Relaxed structures: TiMo2

A uniaxial stress strained TiMo2 along [010]. Positive strain is tensile. Indices refer to the conventional cell of the ordered crystal (Fmmm). On the cubic axes of the simpler crystal in which Ti and Mo aren't told apart, [010] is of the type <110>. The atoms and the rest of the lattice relaxed, so that the only stress is the imposed one.

TiMo2 (Fmmm), -2% uniaxial strain along [010], relaxed in PBE (VASP):
{"group": "Fmmm", "cell": {"a": 3.168, "b": 4.478, "c": 13.373}, "sites": [["Mo", "8i", 0, 0, 0.1679], ["Ti", "4b", 0, 0, 0.5]]}

TiMo2 (Fmmm), -1% uniaxial strain along [010], relaxed in PBE (VASP):
{"group": "Fmmm", "cell": {"a": 3.16, "b": 4.524, "c": 13.318}, "sites": [["Mo", "8i", 0, 0, 0.1681], ["Ti", "4b", 0, 0, 0.5]]}

TiMo2 (Fmmm), +1% uniaxial strain along [010], relaxed in PBE (VASP):
{"group": "Fmmm", "cell": {"a": 3.145, "b": 4.615, "c": 13.214}, "sites": [["Mo", "8i", 0, 0, 0.1686], ["Ti", "4b", 0, 0, 0.5]]}

TiMo2 (Fmmm), +2% uniaxial strain along [010], relaxed in PBE (VASP):
{"group": "Fmmm", "cell": {"a": 3.139, "b": 4.661, "c": 13.163}, "sites": [["Mo", "8i", 0, 0, 0.1688], ["Ti", "4b", 0, 0, 0.5]]}

TiMo2 (Fmmm), +2% uniaxial strain along [010], other dimensions held, relaxed in PBE (VASP):
{"group": "Fmmm", "cell": {"a": 3.152, "b": 4.661, "c": 13.265}, "sites": [["Mo", "8i", 0, 0, 0.169], ["Ti", "4b", 0, 0, 0.5]]}
